Relaxed structures: Ca2Pd3Bi

One point defect at a time was put into Ca2Pd3Bi: Pd-on-Bi antisite; H interstitial. The perfect cell has 24 atoms. Its lattice was held, and the atoms relaxed.

Ca2Pd3Bi (R-3m), relaxed in PBEsol:
{"group": "R-3m", "cell": {"a": 5.641, "c": 13.437}, "sites": [["Bi", "3a", 0, 0, 0], ["Ca", "6c", 0, 0, 0.3777], ["Pd", "9d", 0, 0.5, 0.5]]}

Ca2Pd3Bi (R-3m), relaxed in r2SCAN+rVV10:
{"group": "R-3m", "cell": {"a": 5.659, "c": 13.5}, "sites": [["Bi", "3a", 0, 0, 0], ["Ca", "6c", 0, 0, 0.3775], ["Pd", "9d", 0, 0.5, 0.5]]}

A neutral Pd-on-Bi antisite in Ca2Pd3Bi (R-3m), 24-atom cell, relaxed in r2SCAN:
{"group": "R-3m", "cell": {"a": 11.373, "c": 13.574}, "sites": [["Bi", "9e", 0, 0.5, 0], ["Ca", "6c", 0, 0, 0.3725], ["Ca", "18h", 0.0149, 0.5074, 0.6233], ["Pd", "3a", 0, 0, 0], ["Pd", "18g", 0, 0.2515, 0.5], ["Pd", "18h", 0.0812, 0.1623, 0.1637]]}

A neutral Pd-on-Bi antisite in Ca2Pd3Bi (R-3m), 24-atom cell, relaxed in PBEsol:
{"group": "R-3m", "cell": {"a": 11.283, "c": 13.437}, "sites": [["Bi", "9e", 0, 0.5, 0], ["Ca", "6c", 0, 0, 0.3733], ["Ca", "18h", 0.0149, 0.5075, 0.6231], ["Pd", "3a", 0, 0, 0], ["Pd", "18g", 0, 0.2514, 0.5], ["Pd", "18h", 0.0812, 0.1623, 0.1645]]}

A neutral Pd-on-Bi antisite in Ca2Pd3Bi (R-3m), 24-atom cell, relaxed in r2SCAN+rVV10:
{"group": "R-3m", "cell": {"a": 11.317, "c": 13.5}, "sites": [["Bi", "9e", 0, 0.5, 0], ["Ca", "6c", 0, 0, 0.3728], ["Ca", "18h", 0.0145, 0.5073, 0.6232], ["Pd", "3a", 0, 0, 0], ["Pd", "18g", 0, 0.2515, 0.5], ["Pd", "18h", 0.0812, 0.1624, 0.1639]]}

A neutral H interstitial in Ca2Pd3Bi (R-3m), 24-atom cell, relaxed in r2SCAN:
25
Lattice="0 6.5662 4.5247 -5.6865 -3.2831 4.5247 5.6865 -3.2831 4.5247" pbc="T T T"
Pd 0.021 -1.66 2.297
H -1.063 -0.573 3.15
Ca -2.901 -1.634 4.049
Ca 2.809 -1.622 3.952
Ca -0.035 3.305 3.952
Bi 5.629 -3.275 4.546
Bi 2.792 1.653 4.531
Bi -0.016 -3.308 4.58
Ca -0.044 0.015 5.2
Pd -4.268 -2.423 6.753
Pd -1.446 -2.442 6.813
Pd 1.376 -2.394 6.829
Pd 4.224 -2.373 6.821
Pd -2.873 0.03 6.813
Pd 2.836 0.045 6.817
Pd -1.421 2.45 6.829
Pd 1.422 2.495 6.817
Pd -0.001 -4.889 6.86
Pd -4.269 2.505 6.86
Ca -0.038 0.019 8.501
Bi 2.779 -1.581 9.105
Ca -0.054 -3.258 9.67
Ca -2.884 1.643 9.67
Ca 2.816 1.667 9.737
Pd -1.432 -0.786 11.303

A neutral H interstitial in Ca2Pd3Bi (R-3m), 24-atom cell, relaxed in PBEsol:
25
Lattice="0 6.5141 4.4791 -5.6414 -3.257 4.4791 5.6414 -3.257 4.4791" pbc="T T T"
Pd 0.015 -1.645 2.26
H -1.025 -0.551 3.134
Ca 2.79 -1.605 3.907
Ca -0.03 3.279 3.907
Ca -2.881 -1.622 3.984
Bi -0.021 -3.264 4.529
Bi 5.594 -3.244 4.497
Bi 2.774 1.642 4.493
Ca -0.032 0.022 5.175
Pd -4.239 -2.407 6.699
Pd -1.437 -2.422 6.749
Pd 4.19 -2.361 6.739
Pd -2.851 0.027 6.749
Pd 4.211 2.472 6.724
Pd -0.012 -4.855 6.774
Pd 1.365 -2.391 6.763
Pd 2.803 0.038 6.751
Pd -1.423 2.439 6.763
Pd -4.246 2.478 6.774
Pd 1.399 2.469 6.751
Ca -0.036 0.02 8.424
Bi 2.769 -1.583 9.008
Ca -0.046 -3.229 9.579
Ca -2.855 1.636 9.58
Ca 2.792 1.653 9.624

A neutral H interstitial in Ca2Pd3Bi (R-3m), 24-atom cell, relaxed in r2SCAN+rVV10:
25
Lattice="0 6.5341 4.5 -5.6587 -3.267 4.5 5.6587 -3.267 4.5" pbc="T T T"
Pd 0.023 -1.651 2.28
H -1.061 -0.572 3.141
Ca 2.798 -1.613 3.928
Ca -0.033 3.29 3.928
Ca -2.891 -1.629 4.02
Bi 5.603 -3.258 4.522
Bi 2.78 1.645 4.508
Bi -0.017 -3.287 4.553
Ca -0.042 0.016 5.175
Pd -4.249 -2.412 6.722
Pd -0.003 -4.866 6.818
Pd -1.439 -2.43 6.777
Pd 1.371 -2.388 6.791
Pd 4.205 -2.361 6.78
Pd -2.859 0.03 6.777
Pd 2.819 0.044 6.782
Pd -1.418 2.442 6.791
Pd -4.251 2.491 6.818
Pd 1.413 2.48 6.782
Ca -0.037 0.019 8.453
Bi 2.768 -1.577 9.053
Ca -0.051 -3.24 9.621
Ca -2.866 1.636 9.621
Ca 2.803 1.659 9.683
Pd -1.427 -0.783 11.244
